Relaxed structures: Ag3Pd3Sn2

Shear strain was applied to Ag3Pd3Sn2 between [0001] and [1-100]. The strain is the decrease of the right angle between them, in hundredths of a radian. Indices refer to the conventional cell of the ordered crystal (R3m). On the cubic axes of the simpler crystal in which Pd and Ag aren't told apart, [0001] is of the type <111> and [1-100] is of the type <211>. Only the atoms relaxed in the strained cells.

Ag3Pd3Sn2 (R3m), relaxed in LAK (VASP):
{"group": "R3m", "cell": {"a": 4.722, "c": 23.224}, "sites": [["Ag", "3a", 0, 0, 0.1228], ["Ag", "3a", 0, 0, 0.2507], ["Ag", "3a", 0, 0, 0.7494], ["Pd", "3a", 0, 0, 0.377], ["Pd", "3a", 0, 0, 0.6273], ["Pd", "3a", 0, 0, 0.8727], ["Sn", "3a", 0, 0, 0.5061], ["Sn", "3a", 0, 0, 0.9942]]}

Ag3Pd3Sn2 (R3m), relaxed in WC (SIESTA):
{"group": "R3m", "cell": {"a": 4.576, "c": 22.464}, "sites": [["Ag", "3a", 0, 0, 0.123], ["Ag", "3a", 0, 0, 0.2505], ["Ag", "3a", 0, 0, 0.7494], ["Pd", "3a", 0, 0, 0.3771], ["Pd", "3a", 0, 0, 0.6268], ["Pd", "3a", 0, 0, 0.873], ["Sn", "3a", 0, 0, 0.5044], ["Sn", "3a", 0, 0, 0.9957]]}

Ag3Pd3Sn2 (R3m), +2.25% shear strain between [0001] and [1-100], relaxed in r2SCAN (VASP):
{"group": "Cm", "cell": {"a": 7.964, "b": 4.598, "c": 7.932, "beta": 108.26}, "sites": [["Ag", "2a", 0.2491, 0, 0.7516], ["Ag", "2a", 0.2507, 0.5, 0.2484], ["Ag", "2a", 0.3762, 0.5, 0.6321], ["Pd", "2a", 0.1204, 0.5, 0.8683], ["Pd", "2a", 0.1274, 0, 0.3817], ["Pd", "2a", 0.3752, 0, 0.1184], ["Sn", "2a", 0.0066, 0, 0.0148], ["Sn", "2a", 0.4944, 0, 0.4847]]}

Ag3Pd3Sn2 (R3m), +2.25% shear strain between [0001] and [1-100], relaxed in PBEsol (VASP):
{"group": "Cm", "cell": {"a": 7.887, "b": 4.553, "c": 7.855, "beta": 108.26}, "sites": [["Ag", "2a", 0.2493, 0, 0.7512], ["Ag", "2a", 0.2506, 0.5, 0.2488], ["Ag", "2a", 0.3763, 0.5, 0.6317], ["Pd", "2a", 0.1211, 0.5, 0.8691], ["Pd", "2a", 0.127, 0, 0.3809], ["Pd", "2a", 0.375, 0, 0.1187], ["Sn", "2a", 0.0059, 0, 0.0133], ["Sn", "2a", 0.4949, 0, 0.4863]]}

Ag3Pd3Sn2 (R3m), +2.25% shear strain between [0001] and [1-100], relaxed in WC (SIESTA):
{"group": "Cm", "cell": {"a": 7.926, "b": 4.576, "c": 7.884, "beta": 108.28}, "sites": [["Ag", "2a", 0.2498, 0, 0.7518], ["Ag", "2a", 0.25, 0.5, 0.2483], ["Ag", "2a", 0.3764, 0.5, 0.631], ["Pd", "2a", 0.1215, 0.5, 0.8684], ["Pd", "2a", 0.1269, 0, 0.3813], ["Pd", "2a", 0.3747, 0, 0.1195], ["Sn", "2a", 0.0054, 0, 0.0129], ["Sn", "2a", 0.4952, 0, 0.4869]]}

Ag3Pd3Sn2 (R3m), +4.5% shear strain between [0001] and [1-100], relaxed in r2SCAN (VASP):
{"group": "Cm", "cell": {"a": 7.966, "b": 4.598, "c": 7.877, "beta": 107.1}, "sites": [["Ag", "2a", 0.2475, 0, 0.7519], ["Ag", "2a", 0.2519, 0.5, 0.248], ["Ag", "2a", 0.3749, 0.5, 0.6323], ["Pd", "2a", 0.1171, 0.5, 0.8671], ["Pd", "2a", 0.1278, 0, 0.3821], ["Pd", "2a", 0.3779, 0, 0.1186], ["Sn", "2a", 0.0089, 0, 0.0154], ["Sn", "2a", 0.4939, 0, 0.4846]]}

Ag3Pd3Sn2 (R3m), +4.5% shear strain between [0001] and [1-100], relaxed in PBEsol (VASP):
{"group": "Cm", "cell": {"a": 7.888, "b": 4.553, "c": 7.8, "beta": 107.1}, "sites": [["Ag", "2a", 0.2481, 0, 0.7514], ["Ag", "2a", 0.2515, 0.5, 0.2485], ["Ag", "2a", 0.3754, 0.5, 0.6319], ["Pd", "2a", 0.1187, 0.5, 0.8683], ["Pd", "2a", 0.1272, 0, 0.3811], ["Pd", "2a", 0.3771, 0, 0.1188], ["Sn", "2a", 0.0076, 0, 0.0137], ["Sn", "2a", 0.4945, 0, 0.4862]]}

Ag3Pd3Sn2 (R3m), +4.5% shear strain between [0001] and [1-100], relaxed in WC (SIESTA):
{"group": "Cm", "cell": {"a": 7.927, "b": 4.576, "c": 7.829, "beta": 107.13}, "sites": [["Ag", "2a", 0.2496, 0, 0.7518], ["Ag", "2a", 0.2501, 0.5, 0.2483], ["Ag", "2a", 0.3765, 0.5, 0.6312], ["Pd", "2a", 0.1202, 0.5, 0.8682], ["Pd", "2a", 0.127, 0, 0.3814], ["Pd", "2a", 0.3754, 0, 0.1193], ["Sn", "2a", 0.0063, 0, 0.0132], ["Sn", "2a", 0.495, 0, 0.4867]]}

Ag3Pd3Sn2 (R3m), +6.75% shear strain between [0001] and [1-100], relaxed in r2SCAN (VASP):
{"group": "Cm", "cell": {"a": 7.968, "b": 4.598, "c": 7.822, "beta": 105.94}, "sites": [["Ag", "2a", 0.2463, 0, 0.7526], ["Ag", "2a", 0.2528, 0.5, 0.2471], ["Ag", "2a", 0.3741, 0.5, 0.6327], ["Pd", "2a", 0.1136, 0.5, 0.865], ["Pd", "2a", 0.1281, 0, 0.3827], ["Pd", "2a", 0.3803, 0, 0.1191], ["Sn", "2a", 0.0115, 0, 0.0163], ["Sn", "2a", 0.4933, 0, 0.4845]]}

Ag3Pd3Sn2 (R3m), +6.75% shear strain between [0001] and [1-100], relaxed in PBEsol (VASP):
{"group": "Cm", "cell": {"a": 7.891, "b": 4.553, "c": 7.746, "beta": 105.94}, "sites": [["Ag", "2a", 0.2475, 0, 0.7519], ["Ag", "2a", 0.2519, 0.5, 0.2478], ["Ag", "2a", 0.3749, 0.5, 0.6322], ["Pd", "2a", 0.1163, 0.5, 0.8668], ["Pd", "2a", 0.1273, 0, 0.3816], ["Pd", "2a", 0.3788, 0, 0.1192], ["Sn", "2a", 0.0095, 0, 0.0143], ["Sn", "2a", 0.4939, 0, 0.4861]]}

Ag3Pd3Sn2 (R3m), +6.75% shear strain between [0001] and [1-100], relaxed in LAK (VASP):
{"group": "Cm", "cell": {"a": 8.181, "b": 4.72, "c": 8.041, "beta": 105.91}, "sites": [["Ag", "2a", 0.2434, 0, 0.7542], ["Ag", "2a", 0.2551, 0.5, 0.2454], ["Ag", "2a", 0.3713, 0.5, 0.6316], ["Pd", "2a", 0.1076, 0.5, 0.8631], ["Pd", "2a", 0.1295, 0, 0.3835], ["Pd", "2a", 0.3848, 0, 0.1206], ["Sn", "2a", 0.016, 0, 0.0198], ["Sn", "2a", 0.4924, 0, 0.4818]]}

Ag3Pd3Sn2 (R3m), +6.75% shear strain between [0001] and [1-100], relaxed in WC (SIESTA):
{"group": "Cm", "cell": {"a": 7.93, "b": 4.576, "c": 7.775, "beta": 105.96}, "sites": [["Ag", "2a", 0.2489, 0, 0.7521], ["Ag", "2a", 0.2507, 0.5, 0.2479], ["Ag", "2a", 0.3757, 0.5, 0.6315], ["Pd", "2a", 0.1181, 0.5, 0.8669], ["Pd", "2a", 0.1271, 0, 0.3819], ["Pd", "2a", 0.3771, 0, 0.1195], ["Sn", "2a", 0.008, 0, 0.0137], ["Sn", "2a", 0.4945, 0, 0.4865]]}
